Relaxed structures: PdNi3Si4

A uniaxial stress strained PdNi3Si4 along [001]. Positive strain is tensile. Indices refer to the conventional cell of the ordered crystal (Pm). The atoms and the rest of the lattice relaxed, so that the only stress is the imposed one.

PdNi3Si4 (Pm), +1.2% uniaxial strain along [001], relaxed in r2SCAN (VASP):
{"group": "Pm", "cell": {"a": 5.258, "b": 3.319, "c": 5.824, "beta": 90.3}, "sites": [["Ni", "1a", 0.0106, 0, 0.8087], ["Ni", "1a", 0.5036, 0, 0.697], ["Ni", "1b", 0.9956, 0.5, 0.1873], ["Pd", "1b", 0.4956, 0.5, 0.3116], ["Si", "1a", 0.1637, 0, 0.4313], ["Si", "1a", 0.6922, 0, 0.0624], ["Si", "1b", 0.3129, 0.5, 0.9123], ["Si", "1b", 0.8258, 0.5, 0.5894]]}

PdNi3Si4 (Pm), +2.4% uniaxial strain along [001], relaxed in r2SCAN (VASP):
{"group": "Pm", "cell": {"a": 5.253, "b": 3.297, "c": 5.893, "beta": 90.31}, "sites": [["Ni", "1a", 0.0103, 0, 0.8077], ["Ni", "1a", 0.5036, 0, 0.6975], ["Ni", "1b", 0.996, 0.5, 0.1881], ["Pd", "1b", 0.496, 0.5, 0.3106], ["Si", "1a", 0.1641, 0, 0.4332], ["Si", "1a", 0.6928, 0, 0.0606], ["Si", "1b", 0.3126, 0.5, 0.9143], ["Si", "1b", 0.8247, 0.5, 0.5879]]}

PdNi3Si4 (Pm), +3.6% uniaxial strain along [001], relaxed in r2SCAN (VASP):
{"group": "Pm", "cell": {"a": 5.267, "b": 3.26, "c": 5.962, "beta": 90.33}, "sites": [["Ni", "1a", 0.0098, 0, 0.8067], ["Ni", "1a", 0.5032, 0, 0.6982], ["Ni", "1b", 0.9965, 0.5, 0.1889], ["Pd", "1b", 0.4964, 0.5, 0.3098], ["Si", "1a", 0.1649, 0, 0.4354], ["Si", "1a", 0.6937, 0, 0.0584], ["Si", "1b", 0.3122, 0.5, 0.9168], ["Si", "1b", 0.8233, 0.5, 0.5858]]}

PdNi3Si4 (Pm), +3.6% uniaxial strain along [001], relaxed in PBEsol (Quantum ESPRESSO):
{"group": "Pm", "cell": {"a": 5.256, "b": 3.264, "c": 5.899, "beta": 90.34}, "sites": [["Ni", "1a", 0.0113, 0, 0.8088], ["Ni", "1a", 0.5042, 0, 0.6961], ["Ni", "1b", 0.9956, 0.5, 0.1865], ["Pd", "1b", 0.4951, 0.5, 0.3116], ["Si", "1a", 0.1646, 0, 0.4328], ["Si", "1a", 0.6933, 0, 0.0607], ["Si", "1b", 0.313, 0.5, 0.9149], ["Si", "1b", 0.8228, 0.5, 0.5886]]}

PdNi3Si4 (Pm), +3.6% uniaxial strain along [001], other dimensions held, relaxed in r2SCAN (VASP):
{"group": "Pm", "cell": {"a": 5.26, "b": 3.345, "c": 5.962, "beta": 90.29}, "sites": [["Ni", "1a", 0.0091, 0, 0.8054], ["Ni", "1a", 0.5028, 0, 0.6994], ["Ni", "1b", 0.9968, 0.5, 0.1897], ["Pd", "1b", 0.4969, 0.5, 0.3091], ["Si", "1a", 0.1656, 0, 0.4331], ["Si", "1a", 0.694, 0, 0.0614], ["Si", "1b", 0.3111, 0.5, 0.914], ["Si", "1b", 0.8236, 0.5, 0.588]]}

PdNi3Si4 (Pm), +3.6% uniaxial strain along [001], other dimensions held, relaxed in PBEsol (Quantum ESPRESSO):
{"group": "Pm", "cell": {"a": 5.245, "b": 3.356, "c": 5.899, "beta": 90.29}, "sites": [["Ni", "1a", 0.0105, 0, 0.8074], ["Ni", "1a", 0.5041, 0, 0.6971], ["Ni", "1b", 0.9958, 0.5, 0.1871], ["Pd", "1b", 0.4955, 0.5, 0.3112], ["Si", "1a", 0.1656, 0, 0.4298], ["Si", "1a", 0.6937, 0, 0.0644], ["Si", "1b", 0.3119, 0.5, 0.9115], ["Si", "1b", 0.8227, 0.5, 0.5915]]}
